Relaxed structures: HfSnTe2Se2

A uniaxial stress strained HfSnTe2Se2 along [100]. Positive strain is tensile. Indices refer to the conventional cell of the ordered crystal (C2). On the tetragonal axes of the simpler crystal in which Te and Se aren't told apart, [100] is of the type <110>. The atoms and the rest of the lattice relaxed, so that the only stress is the imposed one.

HfSnTe2Se2 (C2), relaxed in PW91 (GPAW):
{"group": "C2", "cell": {"a": 8.988, "b": 11.188, "c": 6.25, "beta": 133.88}, "sites": [["Hf", "2a", 0, 0.0084, 0], ["Se", "4c", 0.2342, 0.1169, 0.4916], ["Sn", "2b", 0, 0.2493, 0.5], ["Te", "4c", 0.249, 0.8793, 0.9746]]}

HfSnTe2Se2 (C2), -1.5% uniaxial strain along [100], relaxed in r2SCAN (VASP):
{"group": "C2", "cell": {"a": 8.739, "b": 11.25, "c": 6.181, "beta": 134.03}, "sites": [["Hf", "2a", 0, 0.0109, 0], ["Se", "4c", 0.2401, 0.1179, 0.4957], ["Sn", "2b", 0, 0.2485, 0.5], ["Te", "4c", 0.2487, 0.8774, 0.9728]]}

HfSnTe2Se2 (C2), -1.5% uniaxial strain along [100], relaxed in PBE (VASP):
{"group": "C2", "cell": {"a": 8.924, "b": 11.262, "c": 6.258, "beta": 133.63}, "sites": [["Hf", "2a", 0, 0.0096, 0], ["Se", "4c", 0.2346, 0.1165, 0.4902], ["Sn", "2b", 0, 0.2495, 0.5], ["Te", "4c", 0.2496, 0.8789, 0.9755]]}

HfSnTe2Se2 (C2), -0.75% uniaxial strain along [100], relaxed in r2SCAN (VASP):
{"group": "C2", "cell": {"a": 8.805, "b": 11.205, "c": 6.2, "beta": 134.11}, "sites": [["Hf", "2a", 0, 0.0104, 0], ["Se", "4c", 0.2383, 0.118, 0.4946], ["Sn", "2b", 0, 0.2485, 0.5], ["Te", "4c", 0.2485, 0.8776, 0.9736]]}

HfSnTe2Se2 (C2), -0.75% uniaxial strain along [100], relaxed in PBE (VASP):
{"group": "C2", "cell": {"a": 8.992, "b": 11.22, "c": 6.277, "beta": 133.71}, "sites": [["Hf", "2a", 0, 0.0091, 0], ["Se", "4c", 0.2327, 0.1166, 0.4888], ["Sn", "2b", 0, 0.2494, 0.5], ["Te", "4c", 0.2492, 0.8791, 0.9764]]}

HfSnTe2Se2 (C2), +0.75% uniaxial strain along [100], relaxed in r2SCAN (VASP):
{"group": "C2", "cell": {"a": 8.938, "b": 11.101, "c": 6.24, "beta": 134.25}, "sites": [["Hf", "2a", 0, 0.0094, 0], ["Se", "4c", 0.2349, 0.1181, 0.4922], ["Sn", "2b", 0, 0.2484, 0.5], ["Te", "4c", 0.2476, 0.878, 0.9746]]}

HfSnTe2Se2 (C2), +0.75% uniaxial strain along [100], relaxed in PBE (VASP):
{"group": "C2", "cell": {"a": 9.1, "b": 11.15, "c": 6.31, "beta": 133.73}, "sites": [["Hf", "2a", 0, 0.9922, 0], ["Se", "4c", 0.2291, 0.8832, 0.9718], ["Sn", "2b", 0, 0.7506, 0.5], ["Te", "4c", 0.2481, 0.1204, 0.519]]}

HfSnTe2Se2 (C2), +1.5% uniaxial strain along [100], relaxed in r2SCAN (VASP):
{"group": "C2", "cell": {"a": 8.958, "b": 11.053, "c": 6.26, "beta": 134.04}, "sites": [["Hf", "2a", 0, 0.9912, 0], ["Se", "4c", 0.2332, 0.8818, 0.9753], ["Sn", "2b", 0, 0.7516, 0.5], ["Te", "4c", 0.2471, 0.1218, 0.5191]]}

HfSnTe2Se2 (C2), +1.5% uniaxial strain along [100], relaxed in PBE (VASP):
{"group": "C2", "cell": {"a": 9.116, "b": 11.099, "c": 6.331, "beta": 133.49}, "sites": [["Hf", "2a", 0, 0.9926, 0], ["Se", "4c", 0.2276, 0.883, 0.9696], ["Sn", "2b", 0, 0.7507, 0.5], ["Te", "4c", 0.2474, 0.1203, 0.5172]]}

HfSnTe2Se2 (C2), +1.5% uniaxial strain along [100], relaxed in PW91 (GPAW):
{"group": "C2", "cell": {"a": 9.045, "b": 11.107, "c": 6.287, "beta": 133.56}, "sites": [["Hf", "2a", 0, 0.9927, 0], ["Se", "4c", 0.2307, 0.8829, 0.9722], ["Sn", "2b", 0, 0.7508, 0.5], ["Te", "4c", 0.2479, 0.1204, 0.5202]]}

HfSnTe2Se2 (C2), +1.5% uniaxial strain along [100], other dimensions held, relaxed in r2SCAN (VASP):
{"group": "C2", "cell": {"a": 8.925, "b": 11.148, "c": 6.263, "beta": 134.06}, "sites": [["Hf", "2a", 0, 0.9911, 0], ["Se", "4c", 0.2329, 0.8816, 0.9745], ["Sn", "2b", 0, 0.7519, 0.5], ["Te", "4c", 0.2463, 0.1219, 0.5175]]}

HfSnTe2Se2 (C2), +1.5% uniaxial strain along [100], other dimensions held, relaxed in PBE (VASP):
{"group": "C2", "cell": {"a": 9.09, "b": 11.184, "c": 6.338, "beta": 133.54}, "sites": [["Hf", "2a", 0, 0.9924, 0], ["Se", "4c", 0.2274, 0.8829, 0.9689], ["Sn", "2b", 0, 0.7509, 0.5], ["Te", "4c", 0.2464, 0.1205, 0.5151]]}
